Relaxed structures: BaCoSO

In BaCoSO, every Ba atom was replaced by Ca, Sr or Pb. Each began in the structure of BaCoSO, and the atoms and the lattice relaxed within its symmetry.

BaCoSO (Cmcm), spin-polarized, relaxed in PBE (VASP):
{"group": "Cmcm", "cell": {"a": 3.985, "b": 12.725, "c": 6.151}, "sites": [["Ba", "4c", 0, 0.383, 0.25], ["Co", "4c", 0, 0.0909, 0.25], ["O", "4a", 0, 0, 0], ["S", "4c", 0, 0.3162, 0.75]]}

SrCoSO (Cmcm), held on the lattice of BaCoSO, spin-polarized, relaxed in PBE (VASP):
{"group": "Cmcm", "cell": {"a": 3.985, "b": 12.724, "c": 6.151}, "sites": [["Co", "4c", 0, 0.0924, 0.25], ["O", "4a", 0, 0, 0], ["S", "4c", 0, 0.3112, 0.75], ["Sr", "4c", 0, 0.3838, 0.25]]}
